Relaxed structures: La5YO9

In La5YO9, one O atom in 18 (site 1 of 9) was replaced by N, F or P. All runs used one cell of 30 atoms, in which the atoms and the lattice relaxed.

N substituting for O (site 1 of 9) in La5YO9 (Cm), 1 in 18, spin-polarized, relaxed in PBEsol:
30
Lattice="6.9141 1.9188 0.1009 0.0011 7.6715 0.0073 -1.8758 3.8437 8.7916" pbc="T T T"
O 4.687 3.844 0.118
O 0.194 3.736 0.154
O 0.188 7.776 0.17
La 2.41 3.823 1.286
La 2.407 7.681 1.307
Y 6.125 3.842 1.801
Y 6.185 7.677 1.94
O 1.665 1.915 2.934
O 4.142 3.847 2.871
O 1.569 5.762 2.905
O 4.156 7.668 2.905
O 6.164 5.734 3.036
O 6.158 9.618 3.042
La 4.064 5.734 4.228
La 4.053 9.614 4.226
La 0.867 3.83 4.652
La 0.854 7.69 4.651
O 3.187 3.835 5.718
O 3.196 7.682 5.873
O 5.627 5.747 5.973
O 0.878 5.764 5.968
O 0.855 9.589 5.99
O 5.636 9.608 5.972
La -1.142 5.759 7.251
La -1.216 9.59 7.277
La 2.658 5.782 7.521
La 2.619 9.58 7.527
O 0.68 5.748 8.737
O 0.605 9.609 8.749
N 3.034 11.509 8.813

F substituting for O (site 1 of 9) in La5YO9 (Cm), 1 in 18, spin-polarized, relaxed in PBEsol:
30
Lattice="6.833 1.9407 0.0082 -0.0236 7.8499 0.1659 -2.0348 4.1215 8.879" pbc="T T T"
O 0.088 3.699 0.097
O 4.651 3.797 0.207
O 0.023 7.456 0.244
F 4.601 7.71 0.3
La 2.353 3.803 1.153
La 2.188 7.753 1.42
Y 6.004 4.147 1.894
Y 6.031 8.071 2.031
O 1.432 2.095 2.828
O 3.93 4.108 2.942
O 5.963 6.049 3.015
O 1.311 6.09 3.01
O 3.952 7.992 3.009
O 5.939 9.992 3.089
La 3.934 6.003 4.291
La 3.866 9.946 4.302
La 0.829 4.103 4.661
La 0.778 8.019 4.814
O -1.264 4.072 5.905
O -1.338 7.979 5.902
O 0.831 5.988 5.98
O 3.16 7.974 6.04
O 0.812 9.999 6.046
O 3.18 11.917 6.142
La -1.212 6.062 7.229
La -1.252 9.897 7.345
La 2.517 6.093 7.626
La 2.48 9.818 7.688
O 0.511 5.886 8.832
O 0.512 10.025 8.951

P substituting for O (site 1 of 9) in La5YO9 (Cm), 1 in 18, spin-polarized, relaxed in PBEsol:
30
Lattice="7.3168 1.8298 0.4059 -0.0649 7.5431 0.6187 -1.8348 4.4871 9.3323" pbc="T T T"
O 0.679 3.178 0.545
P 5.473 6.957 0.883
O 0.661 7.061 0.915
La 2.849 3.194 1.548
La 2.765 6.953 1.938
Y 6.219 4.545 2.211
Y 6.627 8.275 2.974
O 4.167 4.548 3.19
O 2.031 2.497 3.662
O 1.321 6.399 3.701
O 4.419 8.122 3.661
O 6.552 6.137 3.865
O 6.394 10.222 4.052
La 1.081 4.333 4.991
La 4.487 6.141 4.972
La 4.291 9.947 5.214
La 0.807 8.159 5.36
O 3.192 4.248 6.116
O 3.073 8.033 6.415
O 0.833 6.106 6.624
O 0.703 9.929 6.941
O 5.446 6.07 7.089
O 5.667 9.806 7.192
La 2.843 6.139 7.913
La -1.02 5.986 8.115
La 2.715 9.706 8.171
La -1.091 9.766 8.419
O 1.087 5.869 9.42
O 3.394 7.94 9.647
O 0.94 9.692 9.703
